Relaxed structures: Ba3Ag3Cd2InGe6

Shear strain was applied to Ba3Ag3Cd2InGe6 between [010] and [100]. The strain is the decrease of the right angle between them, in hundredths of a radian. Indices refer to the conventional cell of the ordered crystal (F222). On the tetragonal axes of the simpler crystal in which Cd and In aren't told apart, [010] is of the type <001> and [100] is of the type <110>. Only the atoms relaxed in the strained cells.

Ba3Ag3Cd2InGe6 (F222), +1.12% shear strain between [010] and [100], relaxed in r2SCAN (VASP):
{"group": "C2", "cell": {"a": 6.567, "b": 19.665, "c": 6.463, "beta": 119.89}, "sites": [["Ag", "2b", 0, 0.0817, 0.5], ["Ag", "2b", 0, 0.4168, 0.5], ["Ag", "2b", 0, 0.7491, 0.5], ["Ba", "2a", 0, 0.0001, 0], ["Ba", "2a", 0, 0.3343, 0], ["Ba", "2a", 0, 0.666, 0], ["Cd", "2b", 0, 0.5831, 0.5], ["Cd", "2b", 0, 0.9185, 0.5], ["Ge", "4c", 0.1091, 0.8333, 0.2268], ["Ge", "4c", 0.1112, 0.4999, 0.226], ["Ge", "4c", 0.1139, 0.1666, 0.2269], ["In", "2b", 0, 0.2508, 0.5]]}

Ba3Ag3Cd2InGe6 (F222), +1.12% shear strain between [010] and [100], relaxed in PBEsol (Quantum ESPRESSO):
{"group": "C2", "cell": {"a": 6.474, "b": 19.376, "c": 6.397, "beta": 119.76}, "sites": [["Ag", "2b", 0, 0.082, 0.5], ["Ag", "2b", 0, 0.4165, 0.5], ["Ag", "2b", 0, 0.7491, 0.5], ["Ba", "2a", 0, 0.0001, 0], ["Ba", "2a", 0, 0.334, 0], ["Ba", "2a", 0, 0.6662, 0], ["Cd", "2b", 0, 0.5831, 0.5], ["Cd", "2b", 0, 0.9185, 0.5], ["Ge", "4c", 0.1092, 0.8337, 0.2281], ["Ge", "4c", 0.1121, 0.4999, 0.2277], ["Ge", "4c", 0.1154, 0.1662, 0.2281], ["In", "2b", 0, 0.2508, 0.5]]}

Ba3Ag3Cd2InGe6 (F222), +2.25% shear strain between [010] and [100], relaxed in r2SCAN (VASP):
{"group": "C2", "cell": {"a": 6.568, "b": 19.665, "c": 6.432, "beta": 119.41}, "sites": [["Ag", "2b", 0, 0.081, 0.5], ["Ag", "2b", 0, 0.4161, 0.5], ["Ag", "2b", 0, 0.7483, 0.5], ["Ba", "2a", 0, 0.0002, 0], ["Ba", "2a", 0, 0.3344, 0], ["Ba", "2a", 0, 0.6661, 0], ["Cd", "2b", 0, 0.5839, 0.5], ["Cd", "2b", 0, 0.9192, 0.5], ["Ge", "4c", 0.1073, 0.8333, 0.2268], ["Ge", "4c", 0.1096, 0.4999, 0.226], ["Ge", "4c", 0.1122, 0.1666, 0.227], ["In", "2b", 0, 0.2515, 0.5]]}

Ba3Ag3Cd2InGe6 (F222), +2.25% shear strain between [010] and [100], relaxed in PBEsol (Quantum ESPRESSO):
{"group": "C2", "cell": {"a": 6.474, "b": 19.376, "c": 6.365, "beta": 119.27}, "sites": [["Ag", "2b", 0, 0.0813, 0.5], ["Ag", "2b", 0, 0.4157, 0.5], ["Ag", "2b", 0, 0.7483, 0.5], ["Ba", "2a", 0, 0.0002, 0], ["Ba", "2a", 0, 0.3341, 0], ["Ba", "2a", 0, 0.6663, 0], ["Cd", "2b", 0, 0.584, 0.5], ["Cd", "2b", 0, 0.9193, 0.5], ["Ge", "4c", 0.1072, 0.8336, 0.228], ["Ge", "4c", 0.1106, 0.4998, 0.2277], ["Ge", "4c", 0.1137, 0.1662, 0.2281], ["In", "2b", 0, 0.2516, 0.5]]}

Ba3Ag3Cd2InGe6 (F222), +3.38% shear strain between [010] and [100], relaxed in r2SCAN (VASP):
{"group": "C2", "cell": {"a": 6.568, "b": 19.665, "c": 6.4, "beta": 118.92}, "sites": [["Ag", "2b", 0, 0.0804, 0.5], ["Ag", "2b", 0, 0.4154, 0.5], ["Ag", "2b", 0, 0.7475, 0.5], ["Ba", "2a", 0, 0.0003, 0], ["Ba", "2a", 0, 0.3345, 0], ["Ba", "2a", 0, 0.6662, 0], ["Cd", "2b", 0, 0.5845, 0.5], ["Cd", "2b", 0, 0.9198, 0.5], ["Ge", "4c", 0.1059, 0.8332, 0.2268], ["Ge", "4c", 0.1083, 0.4998, 0.226], ["Ge", "4c", 0.1106, 0.1666, 0.227], ["In", "2b", 0, 0.2521, 0.5]]}

Ba3Ag3Cd2InGe6 (F222), +3.38% shear strain between [010] and [100], relaxed in PBEsol (Quantum ESPRESSO):
{"group": "C2", "cell": {"a": 6.475, "b": 19.376, "c": 6.334, "beta": 118.78}, "sites": [["Ag", "2b", 0, 0.0806, 0.5], ["Ag", "2b", 0, 0.4149, 0.5], ["Ag", "2b", 0, 0.7475, 0.5], ["Ba", "2a", 0, 0.0002, 0], ["Ba", "2a", 0, 0.3342, 0], ["Ba", "2a", 0, 0.6663, 0], ["Cd", "2b", 0, 0.5847, 0.5], ["Cd", "2b", 0, 0.92, 0.5], ["Ge", "4c", 0.1056, 0.8336, 0.228], ["Ge", "4c", 0.1092, 0.4998, 0.2278], ["Ge", "4c", 0.1121, 0.1662, 0.2282], ["In", "2b", 0, 0.2523, 0.5]]}
